LaHS2 (P21/m)

The starting structure is a calculated one, made by putting other elements into a structure from the Materials Project or the Crystallography Open Database and relaxing it with the learned potential PET-OMat.

Structure relaxed by PBEsol in the program VASP. Also run on that structure: the hybrid HSE06 (VASP) and the hybrid HSEsol (VASP). Relaxed separately: the machine-learned potential SevenNet-l3i5.

Computing times, on virtual CPUs of a shared Intel Xeon server
Method | k-points | One run
PBEsol (VASP) | 5×6×4 | 4.1 min on 1 CPU
HSE06 (VASP) | 3×4×2 | 3.8 min on 6 CPUs
HSEsol (VASP) | 3×4×2 | 2.6 min on 6 CPUs
SevenNet-l3i5 | n/a | under 1 s on 1 CPU
One run is the wall time to compute the 8-atom cell from scratch, at fixed geometry with those k-points, plus any analysis of its bands, orbitals and charges, which differs between methods. Semilocal runs correct the energies, forces and stresses of HSE06 (VASP) and HSEsol (VASP) for a coarse k-mesh, and a single run's time leaves them out.

The formation energy's elemental references include the S8 molecule. HSEsol is HSE06's screened hybrid on PBEsol in place of PBE. The HSE06 k-mesh is coarse, which can put its gap about 0.05 eV off.

Property | Method and value
Band gap (eV) | PBEsol gives 2.26, HSE06 gives 3.26, HSEsol gives 3.14
Formation energy (eV/atom) | PBEsol gives −1.457, SevenNet-l3i5 gives −1.422
Volume per atom (Å³) | PBEsol gives 21.36, SevenNet-l3i5 gives 22.73
Harmonic-mean electron mass (m_e) | PBEsol gives 1.583, HSE06 gives 1.659, HSEsol gives 1.533
Highest TO phonon at Γ (cm⁻¹) | PBEsol gives 2563, SevenNet-l3i5 gives 2688

In PBEsol the gap is nearly direct; the valence edge is mainly S p. r2SCAN in the program GPAW has no result, as it didn't converge within the allowed steps.

At 0 K, PBEsol finds it unstable against strain, though GAM in the program VASP finds no imaginary vibration at the zone centre.

The crystal is monoclinic (P21/m). Its primitive cell in POSCAR format:
LaHS2
1.0
5.4929 0 0.0123
0 4.412 0
-2.4056 0 7.045
H S La
2 4 2
Direct
0.5064 0.75 0.9288
0.4936 0.25 0.0712
0.7247 0.75 0.4306
0.2753 0.25 0.5694
0.758 0.75 0.9407
0.242 0.25 0.0593
0.1719 0.75 0.3161
0.8281 0.25 0.6839

La has 7 S at 2.84 to 3.02 Å.